Orthorhombic Pd7SnP2 from first principles

The starting structure is a calculated one from the Alexandria database (agm005869932).

How was it computed?
Structure relaxed by r2SCAN in our DFT code. Also run on that structure: the hybrid HSE06 (our DFT code). Relaxed separately: PBEsol (our DFT code) and the machine-learned potential PET-OMat-S.

Computing times, on virtual CPUs of a shared AMD EPYC server
Method | k-points | One run
r2SCAN (our DFT code) | 7×7×7 | 83 s on 1 CPU
r2SCAN (VASP) | 7×7×7 | not given
PBEsol (our DFT code) | 7×7×7 | 38 s on 1 CPU
r2SCAN+D3(BJ) (our DFT code) | 7×7×7 | 54 s on 1 CPU
HSE06 (our DFT code) | 7×7×7 | 46 s on 12 CPUs
HISS (our DFT code) | 7×7×7 | 43 s on 12 CPUs
PET-OMat-S | n/a | under 1 s on 1 CPU
One run is the wall time to compute the 10-atom cell from scratch, at fixed geometry with those k-points, plus any analysis of its bands, orbitals and charges, which differs between methods.

To within 0.02 Å, the relaxed crystal has the higher symmetry I4/mmm. In a test of crystals so near a higher symmetry, about one in twenty had stopped over 1 meV per atom short of its minimum. The formation energy's elemental references include orthorhombic P. HSE06 tends to make a metal's bands too wide and its moments too large, so a GGA is often nearer to measurement. The density of states is a broadened average over interpolated bands, and can be 20% or more from the value at the Fermi level itself.

Where are the atoms?
data_Pd7SnP2
_symmetry_space_group_name_H-M 'Fmmm'
_symmetry_Int_Tables_number 69
_cell_length_a 5.643
_cell_length_b 5.646
_cell_length_c 19.499
_cell_angle_alpha 90
_cell_angle_beta 90
_cell_angle_gamma 90
loop_
_atom_site_label
_atom_site_fract_x
_atom_site_fract_y
_atom_site_fract_z
P1 0 0 0.1734
Pd1 0 0 0
Pd2 0.25 0.25 0.25
Pd3 0.25 0.25 0.106
Sn1 0 0 0.5

What does the calculation predict?
Formation energy (eV/atom): r2SCAN gives −0.530, PBEsol gives −0.560, PET-OMat-S gives −0.525
Volume per atom (Å³): r2SCAN gives 15.53, PBEsol gives 15.20, PET-OMat-S gives 15.87
Bulk modulus (GPa): PBEsol gives 182, PET-OMat-S gives 147
Density of states at E_F (states/eV per atom): r2SCAN gives 0.44, HSE06 gives 0.37, PBEsol gives 0.46
Highest phonon at Γ (cm⁻¹): PBEsol gives 323, PET-OMat-S gives 302

It has no band gap in r2SCAN. It has none in HSE06 or HISS either.

What is known of its stability?
At 0 K, PBEsol finds no imaginary vibration at the zone centre.